Computed properties of SnGe3Se3Te (P4/mmm)

The starting structure is that of GeSe (Fm-3m), with 1/4 of the Se replaced by Te and 1/4 of the Ge replaced by Sn in one ordered arrangement.

How was it computed?
The geometry is from PBEsol (GPAW, 550 eV cutoff) under symmetry constraints. Values from the machine-learned potential MACE-MPA-0 follow a separate relaxation.

Computing times, on virtual CPUs of a shared server
Method | k-points | One run
PBEsol (GPAW) | 6×6×6 | 93 s on 2 CPUs
r2SCAN (VASP) | 6×6×6 | not given
MACE-MPA-0 | n/a | under 1 s on 1 CPU
One run is the wall time to compute the 8-atom cell from scratch, at fixed geometry with those k-points, plus any analysis of its bands, orbitals and charges, which differs between methods.

A machine-learned potential finds that this structure, once disturbed, distorts and gains at least 44 meV per atom.

Where are the atoms?
data_SnGe3Se3Te
_symmetry_space_group_name_H-M 'P4/mmm'
_symmetry_Int_Tables_number 123
_cell_length_a 5.749
_cell_length_b 5.749
_cell_length_c 5.8
_cell_angle_alpha 90
_cell_angle_beta 90
_cell_angle_gamma 90
loop_
_atom_site_label
_atom_site_fract_x
_atom_site_fract_y
_atom_site_fract_z
Ge1 0 0 0
Ge2 0 0.5 0.5
Se1 0 0 0.5
Se2 0 0.5 0
Sn1 0.5 0.5 0
Te1 0.5 0.5 0.5

Sn has 4 Se at 2.87 and 2 Te at 2.90 Å.

What does the calculation predict?
Property | PBEsol | MACE-MPA-0
Formation energy (eV/atom) | −0.196 | −0.190
Volume per atom (Å³) | 23.96 | 25.09
Bulk modulus (GPa) | n/a | 55

It has no band gap in PBEsol.

What is known of its stability?
At 0 K, MACE-MPA-0 finds it unstable, with imaginary vibration at the zone centre (down to 99i cm⁻¹).